Relaxed structures: HfTa2WO10

Shear strain was applied to HfTa2WO10 between [110] and [001]. The strain is the decrease of the right angle between them, in hundredths of a radian. Only the atoms relaxed in the strained cells.

HfTa2WO10 (P4mm), relaxed in r2SCAN+SOC:
{"group": "P4mm", "cell": {"a": 7.093, "c": 3.992}, "sites": [["Hf", "1a", 0, 0, 0.2267], ["O", "1a", 0, 0, 0.7324], ["O", "1b", 0.5, 0.5, 0.2512], ["O", "4e", 0, 0.2999, 0.2406], ["O", "4f", 0.2365, 0.5, 0.7428], ["Ta", "2c", 0, 0.5, 0.5205], ["W", "1b", 0.5, 0.5, 0.815]]}

HfTa2WO10 (P4mm), +1.8% shear strain between [110] and [001], relaxed in HSE06:
{"group": "Cm", "cell": {"a": 10.046, "b": 10.045, "c": 4.005, "beta": 91.03}, "sites": [["Hf", "2a", 0.0022, 0, 0.77], ["O", "2a", 0.0084, 0, 0.2641], ["O", "2a", 0.4968, 0, 0.7566], ["O", "4b", 0.1292, 0.3689, 0.2628], ["O", "4b", 0.1515, 0.1515, 0.7619], ["O", "4b", 0.3516, 0.3512, 0.7476], ["O", "4b", 0.3668, 0.1313, 0.2601], ["Ta", "4b", 0.2486, 0.2491, 0.4783], ["W", "2a", 0.4973, 0, 0.188]]}

HfTa2WO10 (P4mm), +1.8% shear strain between [110] and [001], relaxed in PBEsol:
{"group": "Cm", "cell": {"a": 10.04, "b": 10.039, "c": 3.98, "beta": 91.03}, "sites": [["Hf", "2a", 0.0025, 0, 0.7728], ["O", "2a", 0.018, 0, 0.269], ["O", "2a", 0.4958, 0, 0.7463], ["O", "4b", 0.1289, 0.3684, 0.258], ["O", "4b", 0.1506, 0.153, 0.7724], ["O", "4b", 0.3518, 0.3528, 0.7476], ["O", "4b", 0.3652, 0.132, 0.2554], ["Ta", "4b", 0.2473, 0.249, 0.4792], ["W", "2a", 0.4962, 0, 0.1867]]}

HfTa2WO10 (P4mm), +1.8% shear strain between [110] and [001], relaxed in r2SCAN:
{"group": "Cm", "cell": {"a": 10.035, "b": 10.035, "c": 3.995, "beta": 91.03}, "sites": [["Hf", "2a", 0.0023, 0, 0.7733], ["O", "2a", 0.0127, 0, 0.268], ["O", "2a", 0.4964, 0, 0.749], ["O", "4b", 0.1293, 0.3684, 0.2587], ["O", "4b", 0.1512, 0.1521, 0.7682], ["O", "4b", 0.3515, 0.3518, 0.7501], ["O", "4b", 0.3659, 0.1319, 0.256], ["Ta", "4b", 0.248, 0.249, 0.4793], ["W", "2a", 0.4968, 0, 0.1849]]}

HfTa2WO10 (P4mm), +1.8% shear strain between [110] and [001], relaxed in r2SCAN+SOC:
{"group": "Cm", "cell": {"a": 10.031, "b": 10.031, "c": 3.993, "beta": 91.03}, "sites": [["Hf", "2a", 0.0021, 0, 0.7731], ["O", "2a", 0.0118, 0, 0.2679], ["O", "2a", 0.4966, 0, 0.749], ["O", "4b", 0.1295, 0.3684, 0.2587], ["O", "4b", 0.1512, 0.1519, 0.7678], ["O", "4b", 0.3515, 0.3517, 0.7505], ["O", "4b", 0.366, 0.1319, 0.2561], ["Ta", "4b", 0.2481, 0.249, 0.4793], ["W", "2a", 0.497, 0, 0.1851]]}

HfTa2WO10 (P4mm), +3.6% shear strain between [110] and [001], relaxed in HSE06:
{"group": "Cm", "cell": {"a": 10.047, "b": 10.045, "c": 4.006, "beta": 92.06}, "sites": [["Hf", "2a", 0.0044, 0, 0.7694], ["O", "2a", 0.0157, 0, 0.2643], ["O", "2a", 0.4937, 0, 0.757], ["O", "4b", 0.1272, 0.369, 0.2647], ["O", "4b", 0.1528, 0.1528, 0.768], ["O", "4b", 0.3533, 0.352, 0.7406], ["O", "4b", 0.365, 0.1313, 0.2591], ["Ta", "4b", 0.2474, 0.2482, 0.478], ["W", "2a", 0.4948, 0, 0.1884]]}

HfTa2WO10 (P4mm), +3.6% shear strain between [110] and [001], relaxed in PBEsol:
{"group": "Cm", "cell": {"a": 10.041, "b": 10.039, "c": 3.98, "beta": 92.06}, "sites": [["Hf", "2a", 0.0048, 0, 0.7723], ["O", "2a", 0.0246, 0, 0.2698], ["O", "2a", 0.493, 0, 0.7468], ["O", "4b", 0.127, 0.3685, 0.2601], ["O", "4b", 0.1519, 0.1544, 0.7786], ["O", "4b", 0.3536, 0.3535, 0.7401], ["O", "4b", 0.3634, 0.132, 0.2544], ["Ta", "4b", 0.246, 0.2479, 0.4788], ["W", "2a", 0.4938, 0, 0.1871]]}

HfTa2WO10 (P4mm), +3.6% shear strain between [110] and [001], relaxed in r2SCAN:
{"group": "Cm", "cell": {"a": 10.037, "b": 10.035, "c": 3.996, "beta": 92.06}, "sites": [["Hf", "2a", 0.0043, 0, 0.7728], ["O", "2a", 0.0196, 0, 0.2685], ["O", "2a", 0.4935, 0, 0.7494], ["O", "4b", 0.1275, 0.3685, 0.2605], ["O", "4b", 0.1524, 0.1535, 0.7741], ["O", "4b", 0.3532, 0.3525, 0.7432], ["O", "4b", 0.3642, 0.1319, 0.2552], ["Ta", "4b", 0.2468, 0.248, 0.479], ["W", "2a", 0.4945, 0, 0.1853]]}

HfTa2WO10 (P4mm), +3.6% shear strain between [110] and [001], relaxed in r2SCAN+SOC:
{"group": "Cm", "cell": {"a": 10.033, "b": 10.031, "c": 3.993, "beta": 92.06}, "sites": [["Hf", "2a", 0.0043, 0, 0.7726], ["O", "2a", 0.0195, 0, 0.2683], ["O", "2a", 0.4936, 0, 0.7495], ["O", "4b", 0.1275, 0.3685, 0.2605], ["O", "4b", 0.1524, 0.1535, 0.774], ["O", "4b", 0.3532, 0.3525, 0.7432], ["O", "4b", 0.3642, 0.1319, 0.2552], ["Ta", "4b", 0.2468, 0.248, 0.4789], ["W", "2a", 0.4945, 0, 0.1856]]}

HfTa2WO10 (P4mm), +5.4% shear strain between [110] and [001], relaxed in HSE06:
{"group": "Cm", "cell": {"a": 10.049, "b": 10.045, "c": 4.007, "beta": 93.09}, "sites": [["Hf", "2a", 0.0065, 0, 0.7686], ["O", "2a", 0.0218, 0, 0.2646], ["O", "2a", 0.4909, 0, 0.7576], ["O", "4b", 0.1254, 0.369, 0.2667], ["O", "4b", 0.1541, 0.1542, 0.7731], ["O", "4b", 0.355, 0.3526, 0.7342], ["O", "4b", 0.3634, 0.1313, 0.2585], ["Ta", "4b", 0.2463, 0.2473, 0.4776], ["W", "2a", 0.4925, 0, 0.189]]}

HfTa2WO10 (P4mm), +5.4% shear strain between [110] and [001], relaxed in PBEsol:
{"group": "Cm", "cell": {"a": 10.043, "b": 10.039, "c": 3.981, "beta": 93.09}, "sites": [["Hf", "2a", 0.0069, 0, 0.7714], ["O", "2a", 0.03, 0, 0.2704], ["O", "2a", 0.4905, 0, 0.7474], ["O", "4b", 0.1253, 0.3686, 0.2624], ["O", "4b", 0.1529, 0.1557, 0.7838], ["O", "4b", 0.3553, 0.3538, 0.7333], ["O", "4b", 0.362, 0.132, 0.2537], ["Ta", "4b", 0.245, 0.2469, 0.4783], ["W", "2a", 0.4917, 0, 0.1878]]}

HfTa2WO10 (P4mm), +5.4% shear strain between [110] and [001], relaxed in r2SCAN:
{"group": "Cm", "cell": {"a": 10.039, "b": 10.035, "c": 3.996, "beta": 93.09}, "sites": [["Hf", "2a", 0.0063, 0, 0.7719], ["O", "2a", 0.0255, 0, 0.2689], ["O", "2a", 0.4908, 0, 0.7501], ["O", "4b", 0.1258, 0.3686, 0.2626], ["O", "4b", 0.1534, 0.1548, 0.779], ["O", "4b", 0.3549, 0.3529, 0.7369], ["O", "4b", 0.3627, 0.1319, 0.2545], ["Ta", "4b", 0.2457, 0.247, 0.4785], ["W", "2a", 0.4923, 0, 0.186]]}

HfTa2WO10 (P4mm), +5.4% shear strain between [110] and [001], relaxed in r2SCAN+SOC:
{"group": "Cm", "cell": {"a": 10.035, "b": 10.031, "c": 3.994, "beta": 93.09}, "sites": [["Hf", "2a", 0.0063, 0, 0.7718], ["O", "2a", 0.0254, 0, 0.2688], ["O", "2a", 0.4908, 0, 0.7501], ["O", "4b", 0.1258, 0.3686, 0.2627], ["O", "4b", 0.1534, 0.1548, 0.779], ["O", "4b", 0.3549, 0.3529, 0.7368], ["O", "4b", 0.3627, 0.132, 0.2545], ["Ta", "4b", 0.2457, 0.247, 0.4785], ["W", "2a", 0.4923, 0, 0.1862]]}
